AlB4N5 (Cm)

The starting structure is that of BN (Fmm2), with 1/5 of the B replaced by Al in one ordered arrangement.

Structure relaxed by rev-vdW-DF2 in the program VASP. Also run on that structure: the hybrid HSE06@PBE (GPAW) and mBJ (VASP).

Computing times, on virtual CPUs of a shared server
Method | k-points | One run
rev-vdW-DF2 (VASP) | 9×9×3 | not given
mBJ (VASP) | 9×9×3 | not given
HSE06@PBE (GPAW) | 5×5×2 | 4.6 min on 2 CPUs
One run is the wall time to compute the 10-atom cell from scratch, at fixed geometry with those k-points, plus any analysis of its bands, orbitals and charges, which differs between methods.

A machine-learned potential finds that this structure, once disturbed, distorts and gains at least 37 meV per atom. The HSE06@PBE k-mesh misses a band edge, which was reached by a step of 0.39 eV along the rev-vdW-DF2 bands.

data_AlB4N5
_symmetry_space_group_name_H-M 'Cm'
_symmetry_Int_Tables_number 8
_cell_length_a 9.836
_cell_length_b 2.605
_cell_length_c 8.253
_cell_angle_alpha 90
_cell_angle_beta 118.98
_cell_angle_gamma 90
loop_
_atom_site_label
_atom_site_fract_x
_atom_site_fract_y
_atom_site_fract_z
B1 0.814 0 0.3893
B2 0.4234 0 0.2107
B3 0.9966 0 0.0044
B4 0.59 0 0.8132
N1 0.0605 0 0.8813
N2 0.6463 0 0.6857
N3 0.2696 0 0.4312
N4 0.9099 0 0.2928
N5 0.4684 0 0.071
Al1 0.1547 0 0.5536

Property | Method and value
Band gap (eV) | rev-vdW-DF2 gives 1.94, HSE06@PBE gives 3.51, mBJ gives 3.39
Formation energy (eV/atom) | rev-vdW-DF2 gives −1.156
Volume per atom (Å³) | rev-vdW-DF2 gives 9.25
Harmonic-mean electron mass (m_e) | rev-vdW-DF2 gives 0.882, mBJ gives 1.039

In rev-vdW-DF2 the gap is indirect; the valence edge is mainly N p; the conduction edge is mainly B p and N p. Local-orbital LDA in the program SIESTA disagrees on the formation energy, giving −1.512 eV/atom. The tight-binding model GFN1-xTB has no result, as it relaxes the crystal to another structure.

At 0 K, rev-vdW-DF2 finds no imaginary vibration at the zone centre.